Relaxed structures: U3Al2Si3

In U3Al2Si3, one U atom in 12 (10-fold site) was replaced by Sr or Nb. All runs used one cell of 32 atoms, in which the atoms and the lattice relaxed.

U3Al2Si3 (I4cm), spin-polarized, relaxed in PBEsol (our DFT code):
{"group": "I4cm", "cell": {"a": 7.348, "c": 10.903}, "sites": [["Al", "8c", 0.148, 0.352, 0.1659], ["Si", "4a", 0, 0, 0.0099], ["Si", "8c", 0.1515, 0.3485, 0.7929], ["U", "4a", 0, 0, 0.2596], ["U", "8c", 0.1236, 0.3764, 0.4709]]}

U3Al2Si3 (I4cm), spin-polarized, relaxed in r2SCAN (VASP) (doubtful):
{"group": "I4cm", "cell": {"a": 7.692, "c": 11.147}, "sites": [["Al", "8c", 0.1346, 0.3654, 0.1694], ["Si", "4a", 0, 0, 0.0094], ["Si", "8c", 0.1528, 0.3472, 0.7848], ["U", "4a", 0, 0, 0.2578], ["U", "8c", 0.1602, 0.3398, 0.4766]]}

Nb substituting for U (10-fold site) in U3Al2Si3 (I4cm), 1 in 12, spin-polarized, relaxed in PBEsol (our DFT code):
{"group": "P4", "cell": {"a": 7.302, "c": 10.818}, "sites": [["Al", "4d", 0.1455, 0.6497, 0.667], ["Al", "4d", 0.149, 0.3501, 0.1645], ["Nb", "1a", 0, 0, 0.7593], ["Si", "1a", 0, 0, 0.0015], ["Si", "1a", 0, 0, 0.5157], ["Si", "1b", 0.5, 0.5, 0.0118], ["Si", "1b", 0.5, 0.5, 0.5101], ["Si", "4d", 0.1498, 0.6507, 0.2926], ["Si", "4d", 0.1529, 0.3394, 0.7941], ["U", "1a", 0, 0, 0.258], ["U", "1b", 0.5, 0.5, 0.2605], ["U", "1b", 0.5, 0.5, 0.76], ["U", "4d", 0.1253, 0.3773, 0.4713], ["U", "4d", 0.1262, 0.62, 0.9701]]}
